Relaxed structures: Zn2HfSnO6

In Zn2HfSnO6, one Zn atom in 8 (site 1 of 2) was replaced by Al or Ga. All runs used one cell of 40 atoms, in which the atoms and the lattice relaxed.

Al substituting for Zn (site 1 of 2) in Zn2HfSnO6 (R3), 1 in 8, relaxed in PBEsol (VASP):
{"group": "R3", "cell": {"a": 10.534, "c": 14.183}, "sites": [["Al", "3a", 0, 0, 0.6971], ["Hf", "3a", 0, 0, 0.9987], ["Hf", "9b", 0.0022, 0.5055, 0.9977], ["O", "9b", 0.0147, 0.6787, 0.9251], ["O", "9b", 0.0149, 0.1779, 0.9311], ["O", "9b", 0.0157, 0.8236, 0.431], ["O", "9b", 0.0218, 0.336, 0.4335], ["O", "9b", 0.1478, 0.0072, 0.6042], ["O", "9b", 0.1568, 0.482, 0.9275], ["O", "9b", 0.1589, 0.1449, 0.0956], ["O", "9b", 0.1631, 0.1591, 0.7552], ["Sn", "3a", 0, 0, 0.4886], ["Sn", "9b", 0.0073, 0.5032, 0.4988], ["Zn", "3a", 0, 0, 0.2133], ["Zn", "9b", 0.0076, 0.5005, 0.7205], ["Zn", "9b", 0.0078, 0.4997, 0.2176]]}

Ga substituting for Zn (site 1 of 2) in Zn2HfSnO6 (R3), 1 in 8, relaxed in PBEsol (VASP):
{"group": "R3", "cell": {"a": 10.569, "c": 14.213}, "sites": [["Ga", "3a", 0, 0, 0.7048], ["Hf", "3a", 0, 0, 0.9975], ["Hf", "9b", 0.0044, 0.505, 0.9972], ["O", "9b", 0.0153, 0.6769, 0.9255], ["O", "9b", 0.0158, 0.1774, 0.9298], ["O", "9b", 0.0164, 0.8302, 0.4303], ["O", "9b", 0.0212, 0.3375, 0.432], ["O", "9b", 0.1516, 0.0077, 0.6011], ["O", "9b", 0.1577, 0.1453, 0.0951], ["O", "9b", 0.1583, 0.4835, 0.9267], ["O", "9b", 0.1681, 0.6736, 0.4247], ["Sn", "3a", 0, 0, 0.4934], ["Sn", "9b", 0.0039, 0.5012, 0.4998], ["Zn", "3a", 0, 0, 0.2112], ["Zn", "9b", 0.0045, 0.4997, 0.2164], ["Zn", "9b", 0.0061, 0.5008, 0.7229]]}
